Crystal record: SbScAl2O6 (R3)

This crystal was built from BiFeAl2O6 (R3; itself made from BiAlO3 by substitution) by replacing Fe by Sc, then replacing Bi by Sb.

Method
Our DFT code relaxed the cell in PBEsol, with our DFT code's soft PAW datasets, plane waves to 420 eV, Gaussian smearing of 0.1 eV. That geometry also served for the hybrid HSEsol (our DFT code). A copy was also relaxed with the machine-learned potential SevenNet-0.

Computing times, on virtual CPUs of a shared Intel Xeon (Granite Rapids) server
Method | k-points | One run
PBEsol (our DFT code) | 8×8×8 | 87 s on 1 CPU
r2SCAN (VASP) | 8×8×8 | not given
HSEsol (our DFT code) | 4×4×4 | 2.6 min on 1 CPU
SevenNet-0 | n/a | under 1 s on 1 CPU
One run is the wall time to compute the 10-atom cell from scratch, at fixed geometry with those k-points, plus any analysis of its bands, orbitals and charges, which differs between methods.

The HSEsol k-mesh misses a band edge, which was reached by a step of 0.08 eV along the PBEsol bands. In PBEsol, the valence edge lies off the points of symmetry and was only roughly located, which at times puts the hole mass 10% or more off.

Structure
The crystal is trigonal (R3). Its primitive cell in POSCAR format:
SbScAl2O6
1.0
0 3.003 -4.39
2.6007 -1.5015 -4.39
-2.6007 -1.5015 -4.39
O Al Sc Sb
6 2 1 1
Direct
0.9292 0.5589 0.1397
0.601 0.057 0.468
0.1397 0.9292 0.5589
0.057 0.468 0.601
0.468 0.601 0.057
0.5589 0.1397 0.9292
0.2794 0.2794 0.2794
0.7783 0.7783 0.7783
0.4937 0.4937 0.4937
0.0019 0.0019 0.0019

Properties
Band gap (eV): PBEsol gives 2.67, HSEsol gives 3.77
Formation energy (eV/atom): PBEsol gives −2.675, SevenNet-0 gives −2.631
Volume per atom (Å³): PBEsol gives 10.29, SevenNet-0 gives 10.58
Bulk modulus (GPa): SevenNet-0 gives 141
Harmonic-mean electron mass (m_e): PBEsol gives 0.774
Harmonic-mean hole mass (m_e): PBEsol gives 1.46

In PBEsol the gap is indirect; the valence edge is mainly O p and Sb s; the conduction edge is mainly Sb p and Sc d.

Stability
At 0 K, SevenNet-0 finds no imaginary vibration in a supercell of 80 atoms.